Mg4ZnS3Se2 (R3m)

This crystal was modelled from Cd4ZnS3Se2 (R3m; itself made from CdS by substitution) by replacing Cd by Mg.

Method
The geometry is from r2SCAN (our DFT code, 500 eV cutoff) under symmetry constraints. Single-point runs followed with the hybrid HSE06 (VASP). Values from PBEsol (our DFT code) and the machine-learned potential PET-OMAD-S follow a separate relaxation.

Computing times, on virtual CPUs of a shared AMD EPYC server
Method | k-points | One run
r2SCAN (our DFT code) | 7×7×7 | 1.8 min on 1 CPU
PBEsol (our DFT code) | 7×7×7 | 80 s on 1 CPU
TM (VASP) | 7×7×7 | not given
r2SCAN+SOC (our DFT code) | 7×7×7 | 1.9 min on 2 CPUs
HSE06 (VASP) | 4×4×4 | not given
HSEsol (our DFT code) | 4×4×4 | 69 s on 2 CPUs
PET-OMAD-S | n/a | under 1 s on 1 CPU
One run is the wall time to compute the 10-atom cell from scratch, at fixed geometry with those k-points, plus any analysis of its bands, orbitals and charges, which differs between methods. Semilocal runs correct the energies, forces and stresses of HSEsol (our DFT code) for a coarse k-mesh, and a single run's time leaves them out.

The formation energy's elemental references include the S8 molecule.

Structure
The crystal is trigonal (R3m). Its primitive cell in extended XYZ format, in Å:
10
Lattice="-4.0439 0 0 2.022 -3.5021 0 2.022 1.1674 16.5253" pbc="T T T"
S 2.022 -1.167 10.681
S 0 -2.335 4.156
S -2.022 -1.167 0.934
Zn 0 -2.335 6.491
Se 0 -2.335 14.096
Se 0 0 7.314
Mg 0 0 0.143
Mg 2.022 -1.167 13.134
Mg 0 0 9.894
Mg -2.022 -1.167 3.389

Zn has 1 S at 2.34 and 3 Se at 2.48 Å.

Stability
At 0 K, r2SCAN finds no imaginary vibration at the zone centre.

Properties
Band gap (eV): r2SCAN gives 2.80, HSE06 gives 3.27, PBEsol gives 2.12
Formation energy (eV/atom): r2SCAN gives −1.451, PBEsol gives −1.219, PET-OMAD-S gives −1.220
Volume per atom (Å³): r2SCAN gives 23.40, PBEsol gives 23.22, PET-OMAD-S gives 23.21
Bulk modulus (GPa): PBEsol gives 56, PET-OMAD-S gives 55
Harmonic-mean electron mass (m_e): r2SCAN gives 0.217, PBEsol gives 0.187
Harmonic-mean hole mass (m_e): r2SCAN gives 0.49, PBEsol gives 0.43
Shear modulus (GPa): PBEsol gives 19, PET-OMAD-S gives 17

In r2SCAN the gap is direct; the valence edge is mainly Se p; the conduction edge is mainly Zn s and Mg s.